Relaxed structures: HfTaSSe3

One point defect at a time was put into HfTaSSe3: S vacancy; Ta-on-Hf antisite. The perfect cell has 24 atoms. Its lattice was held, and the atoms relaxed.

HfTaSSe3 (P3m1), relaxed in r2SCAN+D3(BJ):
{"group": "P3m1", "cell": {"a": 3.59, "c": 12.273}, "sites": [["Hf", "1a", 0, 0, 0.5031], ["S", "1c", "2/3", "1/3", 0.8775], ["Se", "1b", "1/3", "2/3", 0.1221], ["Se", "1b", "1/3", "2/3", 0.6353], ["Se", "1c", "2/3", "1/3", 0.3706], ["Ta", "1a", 0, 0, 0.9914]]}

HfTaSSe3 (P3m1), relaxed in rVV10:
{"group": "P3m1", "cell": {"a": 3.636, "c": 12.296}, "sites": [["Hf", "1a", 0, 0, 0.5032], ["S", "1c", "2/3", "1/3", 0.8757], ["Se", "1b", "1/3", "2/3", 0.1242], ["Se", "1b", "1/3", "2/3", 0.6377], ["Se", "1c", "2/3", "1/3", 0.3684], ["Ta", "1a", 0, 0, 0.9908]]}

A neutral S vacancy in HfTaSSe3 (P3m1), 24-atom cell, relaxed in r2SCAN+D3(BJ):
{"group": "P3m1", "cell": {"a": 7.18, "c": 12.273}, "sites": [["Hf", "1c", "2/3", "1/3", 0.5069], ["Hf", "3d", 0.1668, 0.3335, 0.5027], ["S", "3d", 0.501, 0.0021, 0.8712], ["Se", "1a", 0, 0, 0.3701], ["Se", "1b", "1/3", "2/3", 0.1532], ["Se", "1b", "1/3", "2/3", 0.6349], ["Se", "3d", 0.3237, 0.1618, 0.1079], ["Se", "3d", 0.331, 0.1655, 0.6362], ["Se", "3d", 0.5016, 0.0032, 0.3718], ["Ta", "1c", "2/3", "1/3", 0.9938], ["Ta", "3d", 0.2026, 0.4052, 0.9984]]}

A neutral S vacancy in HfTaSSe3 (P3m1), 24-atom cell, relaxed in rVV10:
{"group": "P3m1", "cell": {"a": 7.271, "c": 12.296}, "sites": [["Hf", "1c", "2/3", "1/3", 0.5079], ["Hf", "3d", 0.1668, 0.3336, 0.5025], ["S", "3d", 0.5009, 0.0018, 0.8694], ["Se", "1a", 0, 0, 0.3674], ["Se", "1b", "1/3", "2/3", 0.1552], ["Se", "1b", "1/3", "2/3", 0.6369], ["Se", "3d", 0.3226, 0.1613, 0.1097], ["Se", "3d", 0.3304, 0.1652, 0.6386], ["Se", "3d", 0.502, 0.004, 0.3696], ["Ta", "1c", "2/3", "1/3", 0.9936], ["Ta", "3d", 0.202, 0.4039, 0.998]]}

A neutral Ta-on-Hf antisite in HfTaSSe3 (P3m1), 24-atom cell, relaxed in r2SCAN+D3(BJ):
{"group": "P3m1", "cell": {"a": 7.18, "c": 12.273}, "sites": [["Hf", "3d", 0.3333, 0.1666, 0.5032], ["S", "1c", "2/3", "1/3", 0.877], ["S", "3d", 0.1667, 0.3334, 0.8773], ["Se", "1a", 0, 0, 0.122], ["Se", "1a", 0, 0, 0.6358], ["Se", "1c", "2/3", "1/3", 0.3705], ["Se", "3d", 0.0001, 0.5, 0.1219], ["Se", "3d", 0.0068, 0.5034, 0.6346], ["Se", "3d", 0.1701, 0.3402, 0.3717], ["Ta", "1b", "1/3", "2/3", 0.5034], ["Ta", "1b", "1/3", "2/3", 0.9912], ["Ta", "3d", 0.3335, 0.1667, 0.9912]]}

A neutral Ta-on-Hf antisite in HfTaSSe3 (P3m1), 24-atom cell, relaxed in rVV10:
{"group": "P3m1", "cell": {"a": 7.271, "c": 12.296}, "sites": [["Hf", "3d", 0.5, 0.0001, 0.5033], ["S", "1b", "1/3", "2/3", 0.8752], ["S", "3d", 0.3333, 0.1666, 0.8755], ["Se", "1b", "1/3", "2/3", 0.3683], ["Se", "1c", "2/3", "1/3", 0.1241], ["Se", "1c", "2/3", "1/3", 0.6381], ["Se", "3d", 0.1634, 0.3268, 0.6371], ["Se", "3d", 0.1666, 0.3332, 0.124], ["Se", "3d", 0.3268, 0.1634, 0.3694], ["Ta", "1a", 0, 0, 0.5035], ["Ta", "1a", 0, 0, 0.9906], ["Ta", "3d", 0.0001, 0.5001, 0.9907]]}
